Relaxed structures: LiYO2

Biaxial strain was applied to LiYO2 in the (001) plane. Positive strain is tensile. The atoms and the rest of the lattice relaxed, so that the only stress is the imposed one.

LiYO2 (P21/c), -2.4% biaxial strain in the (001) plane, relaxed in PBE (VASP):
{"group": "P2_1/c", "cell": {"a": 6.098, "b": 5.984, "c": 6.395, "beta": 118.38}, "sites": [["Li", "4e", 0.2972, 0.6633, 0.0864], ["O", "4e", 0.0206, 0.6794, 0.355], ["O", "4e", 0.4529, 0.1034, 0.7632], ["Y", "4e", 0.2306, 0.1379, 0.9733]]}

LiYO2 (P21/c), -1.2% biaxial strain in the (001) plane, relaxed in PBE (VASP):
{"group": "P2_1/c", "cell": {"a": 6.173, "b": 6.057, "c": 6.371, "beta": 119.16}, "sites": [["Li", "4e", 0.2974, 0.6608, 0.079], ["O", "4e", 0.0174, 0.6779, 0.3543], ["O", "4e", 0.4517, 0.1053, 0.7632], ["Y", "4e", 0.2305, 0.1346, 0.9739]]}

LiYO2 (P21/c), +1.2% biaxial strain in the (001) plane, relaxed in PBE (VASP):
{"group": "P2_1/c", "cell": {"a": 6.269, "b": 6.205, "c": 6.325, "beta": 119.73}, "sites": [["Li", "4e", 0.2957, 0.6582, 0.2266], ["O", "4e", 0.0125, 0.6751, 0.6592], ["O", "4e", 0.4493, 0.1083, 0.6858], ["Y", "4e", 0.2304, 0.1295, 0.2552]]}

LiYO2 (P21/c), +2.4% biaxial strain in the (001) plane, relaxed in PBE (VASP):
{"group": "P2_1/c", "cell": {"a": 6.231, "b": 6.278, "c": 6.305, "beta": 118.63}, "sites": [["Li", "4e", 0.2948, 0.6578, 0.229], ["O", "4e", 0.0107, 0.674, 0.6574], ["O", "4e", 0.4482, 0.1096, 0.6844], ["Y", "4e", 0.2303, 0.1276, 0.2547]]}

LiYO2 (P21/c), +2.4% biaxial strain in the (001) plane, other dimensions held, relaxed in PBE (VASP):
{"group": "P2_1/c", "cell": {"a": 6.346, "b": 6.278, "c": 6.385, "beta": 119.66}, "sites": [["Li", "4e", 0.296, 0.1605, 0.7238], ["O", "4e", 0.0121, 0.174, 0.1589], ["O", "4e", 0.4476, 0.6091, 0.1829], ["Y", "4e", 0.2293, 0.6298, 0.7551]]}
